Computed properties of IrCo5 (C2/m)

The starting structure is that of Co (Fm-3m), with 1/6 of the Co replaced by Ir in one ordered arrangement.

Structure relaxed by PBEsol in the program VASP. Also run on that structure: LDA (GPAW) and all-electron LDA (VWN) (FLEUR). Relaxed separately: the machine-learned potential SevenNet-0.

Computing times, on virtual CPUs of a shared Intel Xeon server
Method | k-points | One run
PBEsol (VASP) | 15×15×6 | not given
LDA (GPAW) | 15×15×6 | 12 min on 8 CPUs
LDA (VWN) (FLEUR) | 15×15×6 | not given
SevenNet-0 | n/a | under 1 s on 1 CPU
One run is the wall time to compute the 6-atom cell from scratch, at fixed geometry with those k-points, plus any analysis of its bands, orbitals and charges, which differs between methods.

The density of states is a broadened average over interpolated bands, and can be 20% or more from the value at the Fermi level itself. Bulk IrCo5 was computed with parallel spins. At its relaxed geometry under PBEsol, one antiparallel start ends about 110 meV per magnetic atom higher, and no other order was tried. The k-mesh alone can make changes of about 3% in the density of states, so its trend here is hardly resolved.

Property | Method and value
Formation energy (eV/atom) | PBEsol gives 0.052, SevenNet-0 gives 0.011
Spin moment per atom (μB) | PBEsol gives 1.33, LDA gives 1.19, LDA (VWN) gives 1.20
Volume per atom (Å³) | PBEsol gives 11.10, SevenNet-0 gives 11.46
Bulk modulus (GPa) | SevenNet-0 gives 208
Density of states at E_F (states/eV per atom) | PBEsol gives 1.37, LDA gives 1.49, LDA (VWN) gives 1.48

It has no band gap in PBEsol, and the states at the Fermi level are mainly Co d.

At 0 K, SevenNet-0 finds no imaginary vibration in a supercell of 24 atoms. In PBEsol it is unstable against its elements.

The crystal is monoclinic (C2/m). Its primitive cell in JSON:
{"lattice_angstrom": [[4.1458, -1.2684, 0.0], [4.1458, 1.2684, 0.0], [-2.9251, 0.0, 6.3329]], "species": ["Co", "Co", "Co", "Co", "Co", "Ir"], "fractional": [[0.6693, 0.6693, 0.8422], [0.6654, 0.6654, 0.3237], [0.3307, 0.3307, 0.1578], [0.0, 0.0, 0.0], [0.3346, 0.3346, 0.6763], [0.0, 0.0, 0.5]]}